Computed properties of InWN3 (P21/m)

This crystal was derived from YWN3 (P21/m) by replacing Y by In.

How was it computed?
We optimised the atoms and lattice with plane-wave PBEsol in our DFT code, keeping the symmetry. We then ran the hybrid HSE06 (our DFT code) on the result. For comparison we relaxed it with the machine-learned potential PET-MAD-S 1.6.

Computing times, on virtual CPUs of a shared AMD EPYC server
Method | k-points | One run
PBEsol (our DFT code) | 5×7×4 | 30 s on 1 CPU
MS0 (VASP) | 5×7×4 | not given
DD-RSH-CAM (our DFT code) | 3×4×2 | 46 s on 1 CPU
HSE06 (our DFT code) | 3×5×3 | 68 s on 1 CPU
PET-MAD-S 1.6 | n/a | under 1 s on 1 CPU
One run is the wall time to compute the 10-atom cell from scratch, at fixed geometry with those k-points, plus any analysis of its bands, orbitals and charges, which differs between methods. One run of DD-RSH-CAM (our DFT code) leaves out the run for its permittivity. Semilocal runs correct the energies, forces and stresses of HSE06 (our DFT code) for a coarse k-mesh, and a single run's time leaves them out.

Spin-orbit coupling is left out of the properties listed below, though the crystal holds W. The HSE06 k-mesh is coarse, which can put its gap about 0.05 eV off.

Where are the atoms?
The crystal is monoclinic (P21/m). Its primitive cell in JSON:
{"lattice_angstrom": [[5.7475, 0.0, 0.3992], [0.0, 3.4251, 0.0], [-1.9719, 0.0, 7.6068]], "species": ["N", "N", "N", "N", "N", "N", "In", "In", "W", "W"], "fractional": [[0.1363, 0.75, 0.6468], [0.8637, 0.25, 0.3532], [0.6598, 0.75, 0.6965], [0.3402, 0.25, 0.3035], [0.626, 0.75, 0.0869], [0.374, 0.25, 0.9131], [0.1319, 0.75, 0.3667], [0.8681, 0.25, 0.6333], [0.4177, 0.75, 0.8172], [0.5823, 0.25, 0.1828]]}

What does the calculation predict?
Band gap (eV): PBEsol gives 1.15, HSE06 gives 2.05
Formation energy (eV/atom): PBEsol gives −0.106, PET-MAD-S 1.6 gives −0.213
Volume per atom (Å³): PBEsol gives 15.24, PET-MAD-S 1.6 gives 15.19
Mean static permittivity: PBEsol gives 25.3
Bulk modulus (GPa): PBEsol gives 93, PET-MAD-S 1.6 gives 92

In PBEsol the gap is indirect; the valence edge is mainly N p. r2SCAN in our DFT code has no result, as its relaxation didn't settle in 14 steps.

What is known of its stability?
At 0 K, PBEsol finds no imaginary vibration at the zone centre.